Relaxed structures: CoNi7Ge4

One point defect at a time was put into CoNi7Ge4: Ni vacancy (site 3 of 7); Ni vacancy (site 5 of 7); Ge vacancy (site 2 of 4). The perfect cell has 24 atoms. Its lattice was held, and the atoms relaxed.

CoNi7Ge4 (Pm), relaxed in r2SCAN:
{"group": "Pm", "cell": {"a": 5.117, "b": 3.755, "c": 7.187, "beta": 90.0}, "sites": [["Co", "1a", 0.4528, 0, 0.7058], ["Ge", "1a", 0.2891, 0, 0.3893], ["Ge", "1a", 0.7897, 0, 0.1132], ["Ge", "1b", 0.219, 0.5, 0.884], ["Ge", "1b", 0.7038, 0.5, 0.6143], ["Ni", "1a", 0.3332, 0, 0.0624], ["Ni", "1a", 0.8315, 0, 0.4392], ["Ni", "1a", 0.9541, 0, 0.7923], ["Ni", "1b", 0.0478, 0.5, 0.2065], ["Ni", "1b", 0.159, 0.5, 0.5614], ["Ni", "1b", 0.5478, 0.5, 0.2922], ["Ni", "1b", 0.6721, 0.5, 0.9394]]}

CoNi7Ge4 (Pm), relaxed in PBEsol:
{"group": "Pm", "cell": {"a": 5.06, "b": 3.761, "c": 7.185, "beta": 90.07}, "sites": [["Co", "1a", 0.4523, 0, 0.7089], ["Ge", "1a", 0.293, 0, 0.3906], ["Ge", "1a", 0.7937, 0, 0.1121], ["Ge", "1b", 0.2153, 0.5, 0.8852], ["Ge", "1b", 0.6998, 0.5, 0.6132], ["Ni", "1a", 0.3309, 0, 0.0626], ["Ni", "1a", 0.8292, 0, 0.4392], ["Ni", "1a", 0.9534, 0, 0.7891], ["Ni", "1b", 0.0485, 0.5, 0.2096], ["Ni", "1b", 0.1607, 0.5, 0.5615], ["Ni", "1b", 0.5484, 0.5, 0.2889], ["Ni", "1b", 0.6749, 0.5, 0.9391]]}

CoNi7Ge4 (Pm), relaxed in r2SCAN+rVV10:
{"group": "Pm", "cell": {"a": 5.08, "b": 3.75, "c": 7.171, "beta": 90.04}, "sites": [["Co", "1a", 0.4525, 0, 0.7073], ["Ge", "1a", 0.2909, 0, 0.3898], ["Ge", "1a", 0.7914, 0, 0.1127], ["Ge", "1b", 0.2171, 0.5, 0.8846], ["Ge", "1b", 0.7021, 0.5, 0.6138], ["Ni", "1a", 0.3322, 0, 0.0625], ["Ni", "1a", 0.8305, 0, 0.4392], ["Ni", "1a", 0.9537, 0, 0.7908], ["Ni", "1b", 0.0482, 0.5, 0.2079], ["Ni", "1b", 0.16, 0.5, 0.5615], ["Ni", "1b", 0.5482, 0.5, 0.2907], ["Ni", "1b", 0.6733, 0.5, 0.9392]]}

A neutral Ni vacancy (site 3 of 7) in CoNi7Ge4 (Pm), 24-atom cell, relaxed in r2SCAN:
23
Lattice="-5.1169 3.7554 -0.0002 5.1169 3.7554 0.0002 -0.0002 3.7554 -7.187" pbc="T T T"
Ni -1.686 5.633 -6.77
Ge 1.324 5.633 -6.387
Ge 1.105 9.389 -6.353
Ni -0.212 3.801 -5.689
Ni -0.212 7.465 -5.689
Co -2.79 7.482 -5.081
Co 2.327 7.54 -5.081
Ge 3.571 5.633 -4.543
Ge -1.459 5.633 -4.418
Ni -4.389 5.633 -4.051
Ni 0.873 5.633 -4.052
Ni -0.906 3.746 -3.134
Ni -0.906 7.52 -3.134
Ge 1.469 3.729 -2.813
Ge 1.469 7.537 -2.813
Ni 2.789 5.633 -2.111
Ni -2.306 5.633 -1.983
Ni 0.21 1.878 -1.48
Ni 0.231 5.633 -1.524
Ge 4.017 3.679 -0.728
Ge -1.1 3.832 -0.729
Ni -3.438 3.726 -0.466
Ni 1.679 3.785 -0.466

A neutral Ni vacancy (site 3 of 7) in CoNi7Ge4 (Pm), 24-atom cell, relaxed in PBEsol:
23
Lattice="-5.0605 3.7606 -0.0029 5.0605 3.7606 0.0029 -0.004 3.7606 -7.1852" pbc="T T T"
Ni -1.654 5.641 -6.767
Ge 1.298 5.641 -6.405
Ge 1.073 9.401 -6.353
Ni -0.21 3.804 -5.665
Ni -0.21 7.477 -5.665
Co -2.759 7.493 -5.104
Co 2.301 7.549 -5.101
Ge 3.532 5.641 -4.543
Ge -1.465 5.641 -4.405
Ni 0.873 5.641 -4.063
Ni -4.317 5.641 -4.042
Ni -0.909 3.749 -3.131
Ni -0.909 7.533 -3.131
Ge 1.469 3.741 -2.82
Ge 1.469 7.541 -2.82
Ni 2.759 5.641 -2.087
Ni -2.29 5.641 -1.962
Ni 0.227 5.641 -1.557
Ni 0.201 1.88 -1.491
Ge 3.982 3.672 -0.708
Ge -1.078 3.85 -0.711
Ni -3.421 3.72 -0.472
Ni 1.639 3.801 -0.469

A neutral Ni vacancy (site 3 of 7) in CoNi7Ge4 (Pm), 24-atom cell, relaxed in r2SCAN+rVV10:
23
Lattice="-5.0802 3.7505 -0.002 5.0802 3.7505 0.002 -0.0028 3.7505 -7.1707" pbc="T T T"
Ni -1.668 5.626 -6.753
Ge 1.308 5.626 -6.381
Ge 1.088 9.376 -6.341
Ni -0.212 3.794 -5.666
Ni -0.212 7.457 -5.666
Co -2.771 7.473 -5.082
Co 2.309 7.529 -5.08
Ge 3.545 5.626 -4.536
Ge -1.459 5.626 -4.402
Ni -4.348 5.626 -4.04
Ni 0.869 5.626 -4.047
Ni -0.906 3.74 -3.126
Ni -0.906 7.511 -3.126
Ge 1.465 3.727 -2.809
Ge 1.465 7.525 -2.809
Ni 2.77 5.626 -2.096
Ni -2.294 5.626 -1.968
Ni 0.206 1.875 -1.482
Ni 0.229 5.626 -1.534
Ge 3.993 3.669 -0.717
Ge -1.087 3.832 -0.719
Ni -3.421 3.718 -0.468
Ni 1.659 3.783 -0.466

A neutral Ni vacancy (site 5 of 7) in CoNi7Ge4 (Pm), 24-atom cell, relaxed in r2SCAN:
23
Lattice="-5.1169 3.7554 -0.0002 5.1169 3.7554 0.0002 -0.0002 3.7554 -7.187" pbc="T T T"
Ni -1.723 5.633 -6.765
Ni -1.632 9.389 -6.755
Ge 1.146 5.633 -6.351
Ge 1.079 9.389 -6.363
Ni -0.245 3.781 -5.703
Ni -0.245 7.485 -5.703
Co -2.796 7.517 -5.055
Co 2.32 7.505 -5.054
Ge -1.525 5.633 -4.414
Ge 3.586 5.633 -4.385
Ni 0.813 5.633 -4.054
Ni -4.315 5.633 -4.014
Ni -0.853 3.755 -3.166
Ni -0.853 7.511 -3.166
Ge 1.51 3.802 -2.78
Ge 1.51 7.464 -2.78
Ni -2.318 5.633 -2.102
Ni 0.243 1.878 -1.468
Ni 0.261 5.633 -1.525
Ge -1.092 3.737 -0.84
Ge 4.024 3.774 -0.84
Ni 1.707 3.749 -0.441
Ni -3.409 3.762 -0.441

A neutral Ni vacancy (site 5 of 7) in CoNi7Ge4 (Pm), 24-atom cell, relaxed in PBEsol:
23
Lattice="-5.0605 3.7606 -0.0029 5.0605 3.7606 0.0029 -0.004 3.7606 -7.1852" pbc="T T T"
Ni -1.697 5.641 -6.768
Ni -1.613 9.401 -6.751
Ge 1.104 5.641 -6.36
Ge 1.048 9.401 -6.362
Ni -0.251 3.782 -5.681
Ni -0.251 7.5 -5.681
Co -2.773 7.535 -5.075
Co 2.288 7.507 -5.072
Ge -1.542 5.641 -4.409
Ge 3.539 5.641 -4.373
Ni 0.796 5.641 -4.058
Ni -4.247 5.641 -4.008
Ni -0.853 3.764 -3.166
Ni -0.853 7.518 -3.166
Ge 1.519 3.819 -2.782
Ge 1.519 7.463 -2.782
Ni -2.292 5.641 -2.08
Ni 0.238 1.88 -1.491
Ni 0.268 5.641 -1.54
Ge -1.061 3.745 -0.833
Ge 3.999 3.776 -0.83
Ni -3.384 3.767 -0.441
Ni 1.676 3.754 -0.438

A neutral Ni vacancy (site 5 of 7) in CoNi7Ge4 (Pm), 24-atom cell, relaxed in r2SCAN+rVV10:
23
Lattice="-5.0802 3.7505 -0.002 5.0802 3.7505 0.002 -0.0028 3.7505 -7.1707" pbc="T T T"
Ni -1.709 5.626 -6.751
Ni -1.62 9.376 -6.737
Ge 1.123 5.626 -6.343
Ge 1.06 9.376 -6.349
Ni -0.248 3.775 -5.681
Ni -0.248 7.476 -5.681
Co -2.78 7.509 -5.055
Co 2.3 7.493 -5.053
Ge -1.527 5.626 -4.401
Ge 3.555 5.626 -4.368
Ni -4.274 5.626 -4.003
Ni 0.807 5.626 -4.048
Ni -0.852 3.75 -3.158
Ni -0.852 7.501 -3.158
Ge 1.512 3.803 -2.775
Ge 1.512 7.449 -2.775
Ni -2.302 5.626 -2.088
Ni 0.239 1.875 -1.475
Ni 0.264 5.626 -1.529
Ge -1.078 3.733 -0.835
Ge 4.002 3.768 -0.833
Ni 1.689 3.745 -0.439
Ni -3.391 3.756 -0.441

A neutral Ge vacancy (site 2 of 4) in CoNi7Ge4 (Pm), 24-atom cell, relaxed in r2SCAN:
23
Lattice="-5.1169 3.7554 -0.0002 5.1169 3.7554 0.0002 -0.0002 3.7554 -7.187" pbc="T T T"
Ni -1.61 5.599 -6.75
Ni -1.61 9.422 -6.75
Ge 1.089 5.709 -6.461
Ge 1.089 9.312 -6.461
Ni -0.232 3.755 -5.673
Ni -0.286 7.511 -5.566
Co -2.83 7.511 -5.101
Co 2.295 7.511 -5.137
Ge -1.546 5.625 -4.393
Ge 3.571 5.641 -4.392
Ni -4.305 5.642 -4.076
Ni 0.812 5.624 -4.076
Ni -0.798 3.755 -3.15
Ni -1.051 7.511 -2.989
Ge 1.532 3.755 -2.754
Ge 1.287 7.511 -2.77
Ni -2.334 5.52 -2.075
Ni 2.782 5.747 -2.075
Ni 0.218 1.91 -1.517
Ni 0.218 5.601 -1.517
Ge -1.126 3.755 -0.782
Ni 2.23 3.755 -0.539
Ni -3.458 3.755 -0.433

A neutral Ge vacancy (site 2 of 4) in CoNi7Ge4 (Pm), 24-atom cell, relaxed in PBEsol:
23
Lattice="-5.0605 3.7606 -0.0029 5.0605 3.7606 0.0029 -0.004 3.7606 -7.1852" pbc="T T T"
Ni -1.582 5.611 -6.746
Ni -1.582 9.431 -6.746
Ge 1.065 5.729 -6.469
Ge 1.065 9.313 -6.469
Ni -0.234 3.761 -5.672
Ni -0.288 7.521 -5.536
Co 2.268 7.521 -5.152
Co -2.803 7.521 -5.117
Ge -1.549 5.641 -4.383
Ge 3.512 5.641 -4.38
Ni 0.809 5.627 -4.077
Ni -4.252 5.655 -4.08
Ni -0.816 3.761 -3.155
Ni -1.043 7.521 -2.963
Ge 1.507 3.761 -2.751
Ge 1.304 7.521 -2.79
Ni -2.313 5.53 -2.056
Ni 2.748 5.752 -2.053
Ni 0.206 1.898 -1.531
Ni 0.206 5.623 -1.531
Ge -1.095 3.761 -0.776
Ni 2.244 3.761 -0.547
Ni -3.439 3.761 -0.439

A neutral Ge vacancy (site 2 of 4) in CoNi7Ge4 (Pm), 24-atom cell, relaxed in r2SCAN+rVV10:
23
Lattice="-5.0802 3.7505 -0.002 5.0802 3.7505 0.002 -0.0028 3.7505 -7.1707" pbc="T T T"
Ni -1.593 5.592 -6.733
Ni -1.593 9.41 -6.733
Ge 1.074 5.706 -6.452
Ge 1.074 9.296 -6.452
Ni -0.233 3.75 -5.66
Ni -0.287 7.501 -5.541
Co -2.813 7.501 -5.1
Co 2.277 7.501 -5.133
Ge -1.544 5.621 -4.378
Ge 3.536 5.63 -4.376
Ni -4.272 5.636 -4.069
Ni 0.809 5.615 -4.067
Ni -0.805 3.75 -3.145
Ni -1.045 7.501 -2.973
Ge 1.29 7.501 -2.771
Ge 1.517 3.75 -2.747
Ni -2.319 5.514 -2.062
Ni 2.761 5.737 -2.06
Ni 0.211 1.902 -1.52
Ni 0.211 5.599 -1.52
Ge -1.111 3.75 -0.777
Ni 2.234 3.75 -0.542
Ni -3.441 3.75 -0.435
